Relaxed structures: Sn2GeSe6

One point defect at a time was put into a sheet of Sn2GeSe6: Sn-on-Se antisite (next to 1 Ge and 2 Sn); Sn vacancy. The perfect cell has 27 atoms. Its lattice was held, and the atoms relaxed.

A sheet of Sn2GeSe6, relaxed in PBEsol (GPAW):
27
Lattice="8.4391 7.3246 0 -10.5584 3.6592 0 0 0 16.2564" pbc="T T F"
Se -4.941 2.844 6.518
Se -5.648 6.505 6.518
Se 4.204 6.508 6.518
Se -1.304 1.647 6.604
Se -8.555 4.046 6.592
Se 1.297 4.048 6.592
Se -2.01 5.308 6.604
Se 0.591 7.709 6.592
Se -2.717 8.97 6.604
Ge 0 0 8.128
Sn -3.488 1.226 8.105
Ge -0.706 3.661 8.128
Sn -4.194 4.887 8.105
Ge -1.413 7.323 8.128
Sn -4.9 8.548 8.105
Sn 2.781 2.435 8.152
Sn 2.075 6.097 8.152
Sn 1.368 9.758 8.152
Se 0.598 2.014 9.652
Se -2.71 3.275 9.664
Se -6.323 4.476 9.739
Se 3.529 4.478 9.739
Se -0.109 5.675 9.652
Se -3.417 6.936 9.664
Se 6.435 6.938 9.664
Se 2.822 8.14 9.739
Se -0.815 9.337 9.652

A neutral Sn-on-Se antisite (next to 1 Ge and 2 Sn) in a sheet of Sn2GeSe6, 27-atom cell, relaxed in PBEsol (GPAW):
27
Lattice="8.4391 7.3246 0 -10.5584 3.6592 0 0 0 16.2564" pbc="T T F"
Se -5.093 2.703 6.425
Se -2.065 5.177 6.425
Se 4.011 6.582 6.425
Se -2.816 9.071 6.425
Se -5.642 6.507 6.452
Se -1.345 1.639 6.636
Se 1.284 4.035 6.644
Se -8.572 4.053 6.644
Se 0.515 7.694 6.597
Ge -1.656 7.276 7.557
Sn -4.298 4.697 7.836
Sn 5.491 5.027 7.836
Sn 4.906 8.542 8.119
Ge -0.041 0.053 8.2
Sn 2.733 2.426 8.219
Ge -0.725 3.597 8.2
Sn 1.978 6.081 8.241
Sn 1.273 9.737 8.241
Se 0.522 2 9.733
Se -2.845 3.39 9.651
Se -6.2 4.52 9.712
Se 3.66 4.484 9.712
Se 6.353 6.78 9.651
Se 2.794 8.134 9.77
Se 0.01 5.446 9.948
Se -0.791 9.594 9.948
Sn -1.993 7.211 10.213

A neutral Sn vacancy in a sheet of Sn2GeSe6, 27-atom cell, relaxed in PBEsol (GPAW):
26
Lattice="8.4391 7.3246 0 -10.5584 3.6592 0 0 0 16.2564" pbc="T T F"
Se -1.361 1.852 6.342
Se -0.941 5.515 6.32
Se -2.693 8.758 6.342
Se 1.784 4.157 6.388
Se 1.084 7.789 6.388
Se 4.396 6.544 6.532
Se -5.733 2.3 6.604
Se -6.585 6.717 6.604
Se -8.58 4.041 7.02
Ge 8.134 7.266 7.411
Sn -3.476 1.267 8.08
Sn -4.874 8.514 8.08
Ge -0.818 3.76 8.168
Sn 2.174 6.116 8.179
Ge -1.479 7.189 8.168
Sn -7.098 2.517 8.85
Sn -7.771 6.007 8.85
Se -3.001 3.551 9.168
Se -3.584 6.571 9.168
Se 6.799 7.008 9.413
Se -0.082 5.68 9.628
Se 0.4 2.349 9.762
Se -0.874 8.952 9.762
Se 3.649 4.649 9.901
Se 2.997 8.026 9.901
Se -6.38 4.465 10.325
